Relaxed structures: Sc3As2S

Biaxial strain was applied to Sc3As2S in the (0001) plane. Positive strain is tensile. Indices refer to the conventional cell of the ordered crystal (P-3m1). On the cubic axes of the simpler crystal in which S and As aren't told apart, (0001) is of the type {111}. The atoms and the rest of the lattice relaxed, so that the only stress is the imposed one.

Sc3As2S (P-3m1), relaxed in MS0 (VASP):
{"group": "P-3m1", "cell": {"a": 3.827, "c": 9.363}, "sites": [["As", "2d", "1/3", "2/3", 0.8296], ["S", "1b", 0, 0, 0.5], ["Sc", "1a", 0, 0, 0], ["Sc", "2d", "1/3", "2/3", 0.3335]]}

Sc3As2S (P-3m1), relaxed in HSE12 (our DFT code):
{"group": "P-3m1", "cell": {"a": 3.802, "c": 9.305}, "sites": [["As", "2d", "1/3", "2/3", 0.8291], ["S", "1b", 0, 0, 0.5], ["Sc", "1a", 0, 0, 0], ["Sc", "2d", "1/3", "2/3", 0.3342]]}

Sc3As2S (P-3m1), +1.2% biaxial strain in the (0001) plane, relaxed in r2SCAN (our DFT code):
{"group": "P-3m1", "cell": {"a": 3.861, "c": 9.251}, "sites": [["As", "2d", "1/3", "2/3", 0.8292], ["S", "1b", 0, 0, 0.5], ["Sc", "1a", 0, 0, 0], ["Sc", "2d", "1/3", "2/3", 0.334]]}

Sc3As2S (P-3m1), +1.2% biaxial strain in the (0001) plane, relaxed in PBEsol (our DFT code):
{"group": "P-3m1", "cell": {"a": 3.814, "c": 9.131}, "sites": [["As", "2d", "1/3", "2/3", 0.8292], ["S", "1b", 0, 0, 0.5], ["Sc", "1a", 0, 0, 0], ["Sc", "2d", "1/3", "2/3", 0.3371]]}

Sc3As2S (P-3m1), +1.2% biaxial strain in the (0001) plane, relaxed in MS0 (VASP):
{"group": "P-3m1", "cell": {"a": 3.873, "c": 9.298}, "sites": [["As", "2d", "1/3", "2/3", 0.8296], ["S", "1b", 0, 0, 0.5], ["Sc", "1a", 0, 0, 0], ["Sc", "2d", "1/3", "2/3", 0.3328]]}

Sc3As2S (P-3m1), +1.2% biaxial strain in the (0001) plane, relaxed in HSE06 (our DFT code):
{"group": "P-3m1", "cell": {"a": 3.85, "c": 9.235}, "sites": [["As", "2d", "1/3", "2/3", 0.8291], ["S", "1b", 0, 0, 0.5], ["Sc", "1a", 0, 0, 0], ["Sc", "2d", "1/3", "2/3", 0.334]]}

Sc3As2S (P-3m1), +1.2% biaxial strain in the (0001) plane, relaxed in LDA (CP2K):
{"group": "P-3m1", "cell": {"a": 3.775, "c": 9.043}, "sites": [["As", "2d", "1/3", "2/3", 0.8291], ["S", "1b", 0, 0, 0.5], ["Sc", "1a", 0, 0, 0], ["Sc", "2d", "1/3", "2/3", 0.3378]]}

Sc3As2S (P-3m1), +2.4% biaxial strain in the (0001) plane, relaxed in r2SCAN (our DFT code):
{"group": "P-3m1", "cell": {"a": 3.907, "c": 9.172}, "sites": [["As", "2d", "1/3", "2/3", 0.8292], ["S", "1b", 0, 0, 0.5], ["Sc", "1a", 0, 0, 0], ["Sc", "2d", "1/3", "2/3", 0.3335]]}

Sc3As2S (P-3m1), +2.4% biaxial strain in the (0001) plane, relaxed in PBEsol (our DFT code):
{"group": "P-3m1", "cell": {"a": 3.859, "c": 9.042}, "sites": [["As", "2d", "1/3", "2/3", 0.8292], ["S", "1b", 0, 0, 0.5], ["Sc", "1a", 0, 0, 0], ["Sc", "2d", "1/3", "2/3", 0.3366]]}

Sc3As2S (P-3m1), +2.4% biaxial strain in the (0001) plane, relaxed in MS0 (VASP):
{"group": "P-3m1", "cell": {"a": 3.919, "c": 9.221}, "sites": [["As", "2d", "1/3", "2/3", 0.8297], ["S", "1b", 0, 0, 0.5], ["Sc", "1a", 0, 0, 0], ["Sc", "2d", "1/3", "2/3", 0.3317]]}

Sc3As2S (P-3m1), +2.4% biaxial strain in the (0001) plane, relaxed in HSE06 (our DFT code):
{"group": "P-3m1", "cell": {"a": 3.896, "c": 9.156}, "sites": [["As", "2d", "1/3", "2/3", 0.8291], ["S", "1b", 0, 0, 0.5], ["Sc", "1a", 0, 0, 0], ["Sc", "2d", "1/3", "2/3", 0.3335]]}

Sc3As2S (P-3m1), +2.4% biaxial strain in the (0001) plane, relaxed in LDA (CP2K):
{"group": "P-3m1", "cell": {"a": 3.82, "c": 8.954}, "sites": [["As", "2d", "1/3", "2/3", 0.829], ["S", "1b", 0, 0, 0.5], ["Sc", "1a", 0, 0, 0], ["Sc", "2d", "1/3", "2/3", 0.3374]]}

Sc3As2S (P-3m1), +3.6% biaxial strain in the (0001) plane, relaxed in r2SCAN (our DFT code):
{"group": "P-3m1", "cell": {"a": 3.953, "c": 9.094}, "sites": [["As", "2d", "1/3", "2/3", 0.8291], ["S", "1b", 0, 0, 0.5], ["Sc", "1a", 0, 0, 0], ["Sc", "2d", "1/3", "2/3", 0.3329]]}

Sc3As2S (P-3m1), +3.6% biaxial strain in the (0001) plane, relaxed in PBEsol (our DFT code):
{"group": "P-3m1", "cell": {"a": 3.904, "c": 8.954}, "sites": [["As", "2d", "1/3", "2/3", 0.8291], ["S", "1b", 0, 0, 0.5], ["Sc", "1a", 0, 0, 0], ["Sc", "2d", "1/3", "2/3", 0.3362]]}

Sc3As2S (P-3m1), +3.6% biaxial strain in the (0001) plane, relaxed in MS0 (VASP):
{"group": "P-3m1", "cell": {"a": 3.965, "c": 9.127}, "sites": [["As", "2d", "1/3", "2/3", 0.8295], ["S", "1b", 0, 0, 0.5], ["Sc", "1a", 0, 0, 0], ["Sc", "2d", "1/3", "2/3", 0.332]]}

Sc3As2S (P-3m1), +3.6% biaxial strain in the (0001) plane, relaxed in HSE06 (our DFT code):
{"group": "P-3m1", "cell": {"a": 3.941, "c": 9.077}, "sites": [["As", "2d", "1/3", "2/3", 0.829], ["S", "1b", 0, 0, 0.5], ["Sc", "1a", 0, 0, 0], ["Sc", "2d", "1/3", "2/3", 0.333]]}

Sc3As2S (P-3m1), +3.6% biaxial strain in the (0001) plane, relaxed in HSE12 (our DFT code):
{"group": "P-3m1", "cell": {"a": 3.939, "c": 9.073}, "sites": [["As", "2d", "1/3", "2/3", 0.8289], ["S", "1b", 0, 0, 0.5], ["Sc", "1a", 0, 0, 0], ["Sc", "2d", "1/3", "2/3", 0.3326]]}

Sc3As2S (P-3m1), +3.6% biaxial strain in the (0001) plane, relaxed in LDA (CP2K):
{"group": "P-3m1", "cell": {"a": 3.864, "c": 8.864}, "sites": [["As", "2d", "1/3", "2/3", 0.829], ["S", "1b", 0, 0, 0.5], ["Sc", "1a", 0, 0, 0], ["Sc", "2d", "1/3", "2/3", 0.337]]}

Sc3As2S (P-3m1), +3.6% biaxial strain in the (0001) plane, other dimensions held, relaxed in r2SCAN (our DFT code):
{"group": "P-3m1", "cell": {"a": 3.953, "c": 9.332}, "sites": [["As", "2d", "1/3", "2/3", 0.8292], ["S", "1b", 0, 0, 0.5], ["Sc", "1a", 0, 0, 0], ["Sc", "2d", "1/3", "2/3", 0.3314]]}

Sc3As2S (P-3m1), +3.6% biaxial strain in the (0001) plane, other dimensions held, relaxed in PBEsol (our DFT code):
{"group": "P-3m1", "cell": {"a": 3.904, "c": 9.22}, "sites": [["As", "2d", "1/3", "2/3", 0.8292], ["S", "1b", 0, 0, 0.5], ["Sc", "1a", 0, 0, 0], ["Sc", "2d", "1/3", "2/3", 0.3349]]}

Sc3As2S (P-3m1), +3.6% biaxial strain in the (0001) plane, other dimensions held, relaxed in MS0 (VASP):
{"group": "P-3m1", "cell": {"a": 3.965, "c": 9.364}, "sites": [["As", "2d", "1/3", "2/3", 0.8297], ["S", "1b", 0, 0, 0.5], ["Sc", "1a", 0, 0, 0], ["Sc", "2d", "1/3", "2/3", 0.33]]}

Sc3As2S (P-3m1), +3.6% biaxial strain in the (0001) plane, other dimensions held, relaxed in HSE06 (our DFT code):
{"group": "P-3m1", "cell": {"a": 3.941, "c": 9.313}, "sites": [["As", "2d", "1/3", "2/3", 0.8292], ["S", "1b", 0, 0, 0.5], ["Sc", "1a", 0, 0, 0], ["Sc", "2d", "1/3", "2/3", 0.3316]]}

Sc3As2S (P-3m1), +3.6% biaxial strain in the (0001) plane, other dimensions held, relaxed in LDA (CP2K):
{"group": "P-3m1", "cell": {"a": 3.864, "c": 9.134}, "sites": [["As", "2d", "1/3", "2/3", 0.829], ["S", "1b", 0, 0, 0.5], ["Sc", "1a", 0, 0, 0], ["Sc", "2d", "1/3", "2/3", 0.3359]]}
